Relaxed structures: Y4BSeS2

The B and S atoms of Y4BSeS2 were arranged in different patterns on the sites that they share. All patterns used one cell of 16 atoms with 6 of these sites, and the atoms and the lattice relaxed.

Y4BSeS2 (Imma), Imma order with 62% unlike pairs, relaxed in PBEsol:
{"group": "Imma", "cell": {"a": 7.743, "b": 10.958, "c": 7.756}, "sites": [["B", "4a", 0, 0, 0], ["S", "4b", 0, 0, 0.5], ["S", "4c", 0.25, 0.25, 0.25], ["Se", "4d", 0.25, 0.25, 0.75], ["Y", "4e", 0, 0.25, 0.007], ["Y", "4e", 0, 0.25, 0.4901], ["Y", "8g", 0.25, 0.0034, 0.25]]}

Y4BSeS2 (P2/m), relaxed in r2SCAN:
{"group": "P2/m", "cell": {"a": 6.802, "b": 3.912, "c": 6.905, "beta": 109.04}, "sites": [["B", "1c", 0, 0, 0.5], ["S", "1d", 0.5, 0, 0], ["S", "1h", 0.5, 0.5, 0.5], ["Se", "1b", 0, 0.5, 0], ["Y", "2m", 0.2402, 0, 0.2744], ["Y", "2n", 0.2292, 0.5, 0.7237]]}

Y4BSeS2 (P2/m), relaxed in PBEsol:
{"group": "P2/m", "cell": {"a": 6.703, "b": 3.857, "c": 6.811, "beta": 108.98}, "sites": [["B", "1c", 0, 0, 0.5], ["S", "1d", 0.5, 0, 0], ["S", "1h", 0.5, 0.5, 0.5], ["Se", "1b", 0, 0.5, 0], ["Y", "2m", 0.2435, 0, 0.2722], ["Y", "2n", 0.232, 0.5, 0.7262]]}

Y4BSeS2 (Imma), Imma order with 46% unlike pairs, relaxed in r2SCAN:
{"group": "Imma", "cell": {"a": 7.831, "b": 7.95, "c": 11.16}, "sites": [["B", "4d", 0.25, 0.25, 0.75], ["S", "4b", 0, 0, 0.5], ["S", "4c", 0.25, 0.25, 0.25], ["Se", "4a", 0, 0, 0], ["Y", "8h", 0, 0.0236, 0.7474], ["Y", "8i", 0.2434, 0.25, 0.517]]}

Y4BSeS2 (Imma), Imma order with 46% unlike pairs, relaxed in PBEsol:
{"group": "Imma", "cell": {"a": 7.724, "b": 7.841, "c": 10.998}, "sites": [["B", "4d", 0.25, 0.25, 0.75], ["S", "4b", 0, 0, 0.5], ["S", "4c", 0.25, 0.25, 0.25], ["Se", "4a", 0, 0, 0], ["Y", "8h", 0, 0.0209, 0.7472], ["Y", "8i", 0.243, 0.25, 0.5142]]}
